Computed properties of Rh4Al3Zn (Im-3m)

Rh4Al3Zn was modelled from RhZn (Pm-3m) by replacing 75% of the Zn by Al in an ordered pattern.

How was it computed?
PBEsol: plane-wave DFT (VASP), gave the structure

Computing times, on virtual CPUs of a shared Intel Xeon server
Method | k-points | One run
PBEsol (VASP) | 9×9×9 | 70 s on 1 CPU
One run is the wall time to compute the 8-atom cell from scratch, at fixed geometry with those k-points, plus any analysis of its bands, orbitals and charges, which differs between methods.

The thermal expansion is from quasi-harmonic theory to first order, for the perfect crystal. Against 85 measured crystals, PBEsol's mean coefficient was typically 8% off in insulators and 12% in metals, mostly too low, and one time in ten a quarter off or more. The phonons were computed in supercells, with k-meshes of their own and a smearing of 0.3 eV. The heat capacity is that of harmonic phonons and any free electrons at the static lattice, with the work of expansion. Against 97 measured crystals, PBEsol's heat capacity was typically 1.5% off, and one time in ten 5% or more.

Where are the atoms?
The crystal is cubic, Im-3m (No. 229), with a = 5.941 Å. Its sites are Al 6b (0, 0, 1/2); Zn 2a (0, 0, 0); Rh 8c (1/4, 1/4, 1/4).

What does the calculation predict?
Property | PBEsol
Formation energy (eV/atom) | −0.956
Volume per atom (Å³) | 13.11
Mean linear thermal expansion coefficient at 300 K (10⁻⁶/K) | 8.67
Heat capacity at constant pressure at 300 K (J/(K·mol of atoms)) | 23.0

It has no band gap in PBEsol, and the states at the Fermi level are mainly Rh d.

What is known of its stability?
At 0 K, PBEsol finds no imaginary vibration at the zone centre. Its PBEsol energy of mixing from RhZn and RhAl in the Pm-3m structure is −46 meV/atom.